Tetragonal HfCoSi from first principles

The starting structure is a calculated one from the Open Quantum Materials Database.

Method
r2SCAN: meta-GGA DFT (our DFT code), gave the structure
HSE06: hybrid DFT (our DFT code), at the r2SCAN geometry
PBEsol: plane-wave DFT (our DFT code), relaxed for itself
SevenNet-l3i5: machine-learned potential, relaxed for itself

Computing times, on virtual CPUs of a shared AMD EPYC server
Method | k-points | One run
r2SCAN (our DFT code) | 11×11×7 | 68 s on 1 CPU
r2SCAN (VASP) | 11×11×7 | not given
PBEsol (our DFT code) | 11×11×7 | 36 s on 1 CPU
r2SCAN+rVV10 (our DFT code) | 11×11×7 | 35 s on 1 CPU
HSE06 (our DFT code) | 10×10×7 | 37 s on 8 CPUs
HISS (our DFT code) | 10×10×7 | 48 s on 8 CPUs
SevenNet-l3i5 | n/a | under 1 s on 1 CPU
PBEsol+DMFT (w2dynamics) | 10×10×6 | not given
One run is the wall time to compute the 6-atom cell from scratch, at fixed geometry with those k-points, plus any analysis of its bands, orbitals and charges, which differs between methods. DMFT's k-points and times are for primitive cells, which can have fewer atoms, and one run covers its bands and all the iterations of its loop.

The properties listed below are for a state with no moment on Co. HSE06 tends to make a metal's bands too wide and its moments too large, so a GGA is often nearer to measurement. The density of states is a broadened average over interpolated bands, and can be 20% or more from the value at the Fermi level itself.

Properties
Property | r2SCAN | HSE06 | PBEsol | SevenNet-l3i5
Formation energy (eV/atom) | −0.781 | n/a | −0.883 | −0.863
Volume per atom (Å³) | 14.46 | n/a | 14.28 | 14.94
Bulk modulus (GPa) | n/a | n/a | 187 | 192
Density of states at E_F (states/eV per atom) | 0.65 | 0.51 | 0.73 | n/a
Shear modulus (GPa) | n/a | n/a | 110 | 61
Debye temperature from elasticity (K) | n/a | n/a | 445 | 339
Highest phonon at Γ (cm⁻¹) | n/a | n/a | 412 | 395

It has no band gap in r2SCAN, and the states at the Fermi level are mainly Hf d and Co d. It has none in HSE06 or HISS either. Dynamical mean-field theory (PBEsol+DMFT in w2dynamics; U = 7.3 eV and J = 0.88 eV on Co d) describes the paramagnet at 600 K. Such results depend on U and J. The paramagnet is a Fermi liquid. It has a mass enhancement of 1.2 and no large unscreened d moment.

Stability
At 0 K, PBEsol finds no imaginary vibration at the zone centre.

Structure
The crystal is tetragonal (P4/nmm). Its primitive cell in extended XYZ format, in Å:
6
Lattice="3.7045 0 0 0 3.7045 0 0 0 6.3222" pbc="T T T"
Si 1.852 0 4.946
Si 0 1.852 1.376
Co 0 0 0
Co 1.852 1.852 0
Hf 1.852 0 2.094
Hf 0 1.852 4.229